Relaxed structures: Ta2O5

The amount of Pd in Ta2O5 was varied, by putting it in place of one Ta atom in cells of 42, 28 and 14 atoms. In each cell the atoms and the lattice relaxed.

Ta2O5 (Cmmm), relaxed in MS2 (VASP):
{"group": "Cmmm", "cell": {"a": 3.836, "b": 13.055, "c": 3.862}, "sites": [["O", "2a", 0, 0, 0], ["O", "4i", 0, 0.3148, 0], ["O", "4j", 0, 0.1491, 0.5], ["Ta", "4i", 0, 0.1455, 0]]}

Pd substituting for Ta in Ta2O5 (Cmmm), 8.33% Pd, spin-polarized, relaxed in r2SCAN (our DFT code):
42
Lattice="3.8453 7.6999 -0.03 -5.8251 0.0033 -6.4405 -5.724 0.0033 6.5305" pbc="T T T"
O -4.872 1.93 -5.153
Ta -0.966 7.695 -5.19
Ta -4.854 3.854 -5.082
O -4.889 0.012 -3.237
O -4.84 3.854 -3.196
O -4.79 7.696 -3.237
Ta -4.854 0.012 -1.363
Ta -4.797 7.696 -1.363
O -4.867 1.932 -1.265
O -8.648 1.956 -1.257
Ta -4.825 3.854 -1.297
Ta -0.979 3.86 -1.331
O -4.782 5.776 -1.266
O -1.001 5.752 -1.317
O -0.947 1.906 -1.243
O 0.954 3.851 -0.866
O -6.744 0.004 -0.816
O -2.944 0.016 -0.834
O -2.895 3.803 -0.823
O -6.747 3.905 -0.793
O -6.698 7.692 -0.804
O -0.956 0.001 0.77
O -8.646 0.01 0.924
O -8.661 3.841 0.918
O -4.808 3.854 0.888
O -0.955 3.867 0.858
O -0.97 7.697 0.864
Ta -2.919 0.009 1.311
O -6.725 1.931 1.314
O -2.884 5.776 1.284
O 0.988 5.775 1.287
O -2.863 1.932 1.353
Ta -6.731 3.839 1.408
Ta -2.877 3.868 1.378
O -6.745 5.776 1.383
Ta -6.726 0.004 1.516
O -6.711 0.004 3.334
O -6.721 3.808 3.302
O -2.857 3.899 3.272
Ta -2.846 3.844 5.17
Pd -6.696 0.004 5.319
O -2.876 5.798 5.258

Pd substituting for Ta in Ta2O5 (Cmmm), 8.33% Pd, spin-polarized, relaxed in PBEsol (our DFT code):
42
Lattice="3.851 7.7028 -0.03 -5.8271 0.0001 -6.4269 -5.7262 0.0001 6.5169" pbc="T T T"
Ta -0.97 7.696 -5.182
O -4.877 1.925 -5.131
Ta -4.854 3.852 -5.081
O -1.056 7.694 -3.265
O -8.623 0.009 -3.206
O -4.839 3.852 -3.19
Ta -0.999 7.671 -1.383
Ta -8.651 0.032 -1.323
O -4.839 1.92 -1.266
O -0.976 1.925 -1.26
Ta -0.973 3.789 -1.316
Ta -4.824 3.852 -1.289
O -4.809 5.783 -1.267
O -0.995 5.75 -1.3
O -8.653 1.953 -1.24
O 0.918 7.695 -0.876
O -10.56 0.008 -0.787
O -6.746 0 -0.799
O -2.901 3.84 -0.813
O -6.74 3.863 -0.783
O 0.956 3.851 -0.836
O -0.957 0 0.758
O -8.653 0.009 0.92
O -8.658 3.836 0.93
O -4.807 3.852 0.894
O -0.956 3.867 0.87
O -0.961 7.694 0.86
Ta -2.911 0.007 1.305
O -6.722 1.926 1.326
O -2.864 1.928 1.312
O -6.744 5.775 1.343
O -2.886 5.777 1.296
O 0.995 5.778 1.296
Ta -6.729 3.837 1.408
Ta -2.878 3.866 1.378
Ta -6.728 0 1.506
O -6.714 0 3.328
O -6.703 3.841 3.293
O -2.874 3.862 3.263
Ta -2.849 3.914 5.171
O -2.844 5.777 5.227
Pd -6.699 0 5.295

Pd substituting for Ta in Ta2O5 (Cmmm), 12.5% Pd, spin-polarized, relaxed in r2SCAN (our DFT code):
28
Lattice="0 7.6962 0 -2.002 -3.8481 -6.453 -7.7184 3.8481 0.0338" pbc="T T T"
O -2.959 3.848 -5.675
O -6.821 0 -5.599
O -2.963 0 -5.584
O -6.837 3.848 -5.568
O -4.897 1.923 -5.153
Ta -4.925 3.848 -5.166
O -4.897 5.773 -5.153
Ta -4.877 0 -5.117
O -8.778 1.919 -5.135
O -8.778 5.777 -5.135
Ta -8.708 7.696 -5.124
Ta -8.753 3.848 -4.954
O -4.781 3.848 -3.253
O -0.99 0 -3.174
O -1.034 3.848 -3.23
O -4.906 7.696 -3.221
Ta -4.828 3.848 -1.382
O -4.829 1.924 -1.27
O -0.949 1.918 -1.255
Ta -0.956 3.848 -1.334
O -4.829 5.772 -1.27
O -0.949 5.778 -1.255
Ta -4.848 7.696 -1.34
Pd -0.963 0 -1.206
O -6.72 3.848 -0.839
O -2.893 3.848 -0.849
O -6.768 7.696 -0.822
O -2.932 7.696 -0.842

Pd substituting for Ta in Ta2O5 (Cmmm), 12.5% Pd, spin-polarized, relaxed in PBEsol (our DFT code):
28
Lattice="0 7.6959 0 -1.9938 -3.8479 -6.4334 -7.7193 3.8479 0.0438" pbc="T T T"
O -2.948 3.848 -5.663
O -6.815 0 -5.58
O -2.956 0 -5.556
O -6.824 3.848 -5.535
Ta -4.916 3.848 -5.15
Ta -4.872 0 -5.104
O -8.772 1.92 -5.12
O -4.871 1.923 -5.131
O -8.772 5.776 -5.12
O -4.871 5.773 -5.131
Ta -8.701 7.696 -5.096
Ta -8.751 3.848 -4.941
O -0.999 0 -3.163
O -4.772 3.848 -3.238
O -8.709 7.696 -3.186
O -4.942 7.696 -3.205
Ta -4.829 3.848 -1.365
O -4.815 1.924 -1.255
O -0.966 1.929 -1.253
Ta -0.958 3.848 -1.321
O -4.815 5.772 -1.255
O -0.966 5.766 -1.253
Ta -4.865 7.696 -1.325
Pd -0.969 0 -1.206
O -6.728 3.848 -0.843
O -2.899 3.848 -0.832
O -6.756 7.696 -0.788
O -2.93 7.696 -0.838

Pd substituting for Ta in Ta2O5 (Cmmm), 25% Pd, spin-polarized, relaxed in r2SCAN (our DFT code):
14
Lattice="-3.8695 3.8319 0.0286 3.8695 3.8319 -0.0286 -1.9873 0 -6.3963" pbc="T T T"
O 0.932 3.832 -5.611
O -2.954 3.832 -5.529
O -1.006 1.916 -5.189
O -1.006 5.748 -5.189
Ta -1.035 3.832 -5.12
Ta -4.857 3.832 -4.944
O -0.968 3.832 -3.232
O 2.861 3.832 -3.184
Ta -0.997 3.832 -1.352
O -0.979 1.909 -1.22
Pd 2.9 3.832 -1.216
O -0.979 5.754 -1.22
O -2.886 3.832 -0.89
O 0.931 3.832 -0.906

Pd substituting for Ta in Ta2O5 (Cmmm), 25% Pd, spin-polarized, relaxed in MS2 (VASP):
14
Lattice="-3.8691 3.8386 0.0293 3.8691 3.8386 -0.0293 -1.986 0 -6.4028" pbc="T T T"
O 0.934 3.839 -5.626
O -2.952 3.839 -5.534
O -1.001 1.92 -5.186
O -1.001 5.757 -5.186
Ta -1.035 3.839 -5.126
Ta -4.857 3.839 -4.948
O -0.97 3.839 -3.234
O 2.858 3.839 -3.189
Ta -0.998 3.839 -1.355
O -0.978 1.911 -1.221
Pd 2.899 3.839 -1.22
O -0.978 5.767 -1.221
O -2.883 3.839 -0.894
O 0.93 3.839 -0.908
